Relaxed structures: Ge2Si10H3

The hydrogen that caps both faces of a (0001) film of GeSi5 was replaced by F, Cl or Br. The film has 30 atoms in its cell. They relaxed, at the in-plane lattice that an earlier step gave it.

A sheet of Ge2Si10H3, relaxed in PBEsol:
30
Lattice="6.6665 0 0 -3.3332 5.7733 0 0 0 26.4059" pbc="T T F"
H 0 3.849 6.492
H 0 0 6.593
H 3.333 1.924 6.553
Ge 0 3.849 8.04
Si 0 0 8.1
Si 3.333 1.924 8.06
Si 2.22 0.023 8.842
Si 5.536 1.911 8.842
Si 2.243 3.839 8.842
Si 2.26 0.004 11.203
Si 5.533 1.956 11.203
Si 2.207 3.814 11.203
Ge 0 0 11.982
Si 3.333 1.924 12.026
Si 0 3.849 12.008
Ge 0 0 14.424
Si 3.333 1.924 14.398
Si 0 3.849 14.38
Si -1.127 1.96 15.203
Si 2.2 3.818 15.203
Si -1.073 5.769 15.203
Si -1.09 1.935 17.564
Si 2.203 3.862 17.564
Si -1.113 5.75 17.564
Si 0 0 18.306
Si 0 3.849 18.346
Ge 3.333 1.924 18.366
H 0 0 19.813
H 3.333 1.924 19.914
H 0 3.849 19.853

A sheet of Ge2Si10H3, with F for the outermost H, relaxed in PBEsol:
30
Lattice="6.6665 0 0 -3.3332 5.7733 0 0 0 26.7025" pbc="T T F"
F 0 3.849 6.504
F 0 0 6.623
F 3.333 1.924 6.584
Si 0 0 8.23
Si 3.333 1.924 8.189
Ge 0 3.849 8.258
Si 2.208 0.045 8.988
Si 5.523 1.89 8.988
Si 2.268 3.838 8.988
Si 2.259 0.01 11.352
Si 5.528 1.951 11.352
Si 2.213 3.812 11.352
Ge 0 0 12.131
Si 0 3.849 12.144
Si 3.333 1.924 12.185
Si 0 3.849 14.517
Ge 0 0 14.572
Si 3.333 1.924 14.558
Si -1.12 1.961 15.35
Si 2.195 3.822 15.35
Si -1.075 5.763 15.35
Si -1.065 1.935 17.714
Si 2.19 3.883 17.714
Si -1.125 5.728 17.714
Ge 3.333 1.924 18.444
Si 0 0 18.472
Si 0 3.849 18.513
F 0 0 20.079
F 0 3.849 20.119
F 3.333 1.924 20.199

A sheet of Ge2Si10H3, with Cl for the outermost H, relaxed in PBEsol:
30
Lattice="6.6665 0 0 -3.3332 5.7733 0 0 0 27.6025" pbc="T T F"
Cl 0 3.849 6.5
Cl 0 0 6.617
Cl 3.333 1.924 6.575
Si 3.333 1.924 8.631
Si 0 0 8.675
Ge 0 3.849 8.668
Si 2.212 0.039 9.437
Si 5.526 1.896 9.437
Si 2.261 3.838 9.437
Si 2.26 0.008 11.801
Si 5.53 1.954 11.801
Si 2.21 3.812 11.801
Ge 0 0 12.58
Si 3.333 1.924 12.631
Si 0 3.849 12.599
Ge 0 0 15.023
Si 3.333 1.924 15.004
Si 0 3.849 14.972
Si -1.123 1.961 15.801
Si 2.196 3.82 15.801
Si -1.073 5.766 15.801
Si -1.072 1.935 18.166
Si 2.193 3.877 18.166
Si -1.121 5.734 18.166
Si 0 0 18.928
Ge 3.333 1.924 18.934
Si 0 3.849 18.972
Cl 0 0 20.986
Cl 0 3.849 21.027
Cl 3.333 1.924 21.103

A sheet of Ge2Si10H3, with Br for the outermost H, relaxed in PBEsol:
30
Lattice="6.6665 0 0 -3.3332 5.7733 0 0 0 27.9625" pbc="T T F"
Br 0 3.849 6.515
Br 0 0 6.64
Br 3.333 1.924 6.597
Si 3.333 1.924 8.815
Ge 0 3.849 8.836
Si 0 0 8.861
Si 2.214 0.037 9.616
Si 5.528 1.899 9.616
Si 2.258 3.838 9.616
Si 2.261 0.006 11.981
Si 5.531 1.955 11.981
Si 2.208 3.812 11.981
Ge 0 0 12.759
Si 3.333 1.924 12.808
Si 0 3.849 12.782
Ge 0 0 15.204
Si 3.333 1.924 15.181
Si 0 3.849 15.154
Si -1.125 1.961 15.982
Si 2.197 3.818 15.982
Si -1.072 5.767 15.982
Si -1.075 1.935 18.347
Si 2.195 3.874 18.347
Si -1.119 5.737 18.347
Si 0 0 19.101
Ge 3.333 1.924 19.126
Si 0 3.849 19.147
Br 0 0 21.322
Br 3.333 1.924 21.447
Br 0 3.849 21.366
